Relaxed structures: WMoIrCu

In WMoIrCu, every Cu atom was replaced by Ag or Pt. Each began in the structure of WMoIrCu, and the atoms and the lattice relaxed within its symmetry.

WMoIrAg (Pmm2), relaxed in PBEsol (VASP):
{"group": "Pmm2", "cell": {"a": 2.751, "b": 4.464, "c": 4.916}, "sites": [["Ag", "1c", 0.5, 0, 0.662], ["Ir", "1d", 0.5, 0.5, 0.3344], ["Mo", "1b", 0, 0.5, 0.8392], ["W", "1a", 0, 0, 0.1643]]}

WMoIrAg (Pmm2), held on the lattice of WMoIrCu, relaxed in PBEsol (VASP):
{"group": "Pmm2", "cell": {"a": 2.714, "b": 4.358, "c": 4.776}, "sites": [["Ag", "1c", 0.5, 0, 0.6636], ["Ir", "1d", 0.5, 0.5, 0.3353], ["Mo", "1b", 0, 0.5, 0.8361], ["W", "1a", 0, 0, 0.165]]}
